Trigonal Ca2GeS3 from first principles

This crystal was modelled from Ca2SnS3 (P-3m1) by replacing Sn by Ge.

The geometry is from PBEsol (VASP, 500 eV cutoff) under symmetry constraints. Values from the hybrid HSE06 (VASP) and the machine-learned potential PET-MAD-S 1.6 follow a separate relaxation.

Computing times, on virtual CPUs of a shared AMD EPYC server
Method | k-points | One run
PBEsol (VASP) | 8×8×3 | not given
r2SCAN (VASP) | 8×8×3 | not given
MS1 (VASP) | 8×8×3 | not given
B3PW91 (PySCF) | 4×4×2 | 55 min on 1 CPU
HSE06 (VASP) | 4×4×2 | not given
PET-MAD-S 1.6 | n/a | under 1 s on 1 CPU
One run is the wall time to compute the 6-atom cell from scratch, at fixed geometry with those k-points, plus any analysis of its bands, orbitals and charges, which differs between methods. Semilocal runs correct the energies, forces and stresses of HSE06 (VASP) for a coarse k-mesh, and a single run's time leaves them out.

The formation energy's elemental references include the S8 molecule. The HSE06 k-mesh is coarse, which can put its gap about 0.05 eV off.

data_Ca2GeS3
_symmetry_space_group_name_H-M 'P-3m1'
_symmetry_Int_Tables_number 164
_cell_length_a 3.931
_cell_length_b 3.931
_cell_length_c 9.654
_cell_angle_alpha 90
_cell_angle_beta 90
_cell_angle_gamma 120
loop_
_atom_site_label
_atom_site_fract_x
_atom_site_fract_y
_atom_site_fract_z
S1 0 0 0.5
S2 0.6667 0.3333 0.1587
Ca1 0.3333 0.6667 0.3298
Ge1 0 0 0

Ca has 6 S at 2.80 to 2.81 Å; Ge has 6 S at 2.74 Å.

Band gap (eV): PBEsol gives 1.75, HSE06 gives 2.55
Formation energy (eV/atom): PBEsol gives −1.518, HSE06 gives −1.529, PET-MAD-S 1.6 gives −1.691
Volume per atom (Å³): PBEsol gives 21.53, HSE06 gives 22.25, PET-MAD-S 1.6 gives 22.47
Bulk modulus (GPa): PBEsol gives 65, PET-MAD-S 1.6 gives 61
Harmonic-mean electron mass (m_e): PBEsol gives 0.325, HSE06 gives 0.342
Harmonic-mean hole mass (m_e): PBEsol gives 0.61, HSE06 gives 0.74

In PBEsol the gap is direct; the valence edge is mainly S p and Ge s; the conduction edge is mainly Ge p and S s.

At 0 K, PBEsol finds no imaginary vibration at the zone centre, though r2SCAN in the program VASP finds it unstable, with imaginary vibration at the zone centre (down to 53i cm⁻¹).